Trigonal Cu2AlGaSe4 from first principles

Cu2AlGaSe4 was built from Cu2InGaO4 (P-3m1; itself made from CuGaO2 by substitution) by replacing In by Al, then replacing O by Se.

We optimised the atoms and lattice with plane-wave PBE in VASP, keeping the symmetry. We then ran the hybrid PBEsol0 (PySCF) and PBE+U (Quantum ESPRESSO; U = 6 eV on Cu 3d with atomic projectors) on the result.

Computing times, on virtual CPUs of a shared server
Method | k-points | One run
PBE (VASP) | 8×8×2 | not given
PBE+U (Quantum ESPRESSO) | 8×8×2 | 4.1 min on 2 CPUs
r2SCAN (GPAW) | 8×8×2 | not given
PBEsol0 (PySCF) | 4×4×1 | not given
One run is the wall time to compute the 8-atom cell from scratch, at fixed geometry with those k-points, plus any analysis of its bands, orbitals and charges, which differs between methods.

A machine-learned potential finds that this structure, once disturbed, distorts and gains at least 5 meV per atom.

Property | Method and value
Band gap (eV) | PBE gives 0.43, PBEsol0 gives 1.73, PBE+U gives 0.56
Formation energy (eV/atom) | PBE gives −0.362
Volume per atom (Å³) | PBE gives 23.16
Harmonic-mean electron mass (m_e) | PBE+U gives 0.111
Harmonic-mean hole mass (m_e) | PBE+U gives 0.51

In PBE the gap is indirect; the valence edge is mainly Se p and Cu d.

At 0 K, PBE finds no imaginary vibration at the zone centre, though local-orbital PBE in the program CP2K finds it unstable, with imaginary vibration at the zone centre (down to 27i cm⁻¹).

The crystal is trigonal (P-3m1). Its primitive cell in fractional coordinates:
a, b, c = 3.83, 3.83, 14.58 Å; α, β, γ = 90°, 90°, 120°
Se 0.3333 0.6667 0.4044
Se 0.6667 0.3333 0.9075
Se 0.3333 0.6667 0.0925
Se 0.6667 0.3333 0.5956
Cu 0.6667 0.3333 0.7511
Cu 0.3333 0.6667 0.2489
Ga 0 0 0.5
Al 0 0 0

Al has 6 Se at 2.59 Å; Ga has 6 Se at 2.61 Å.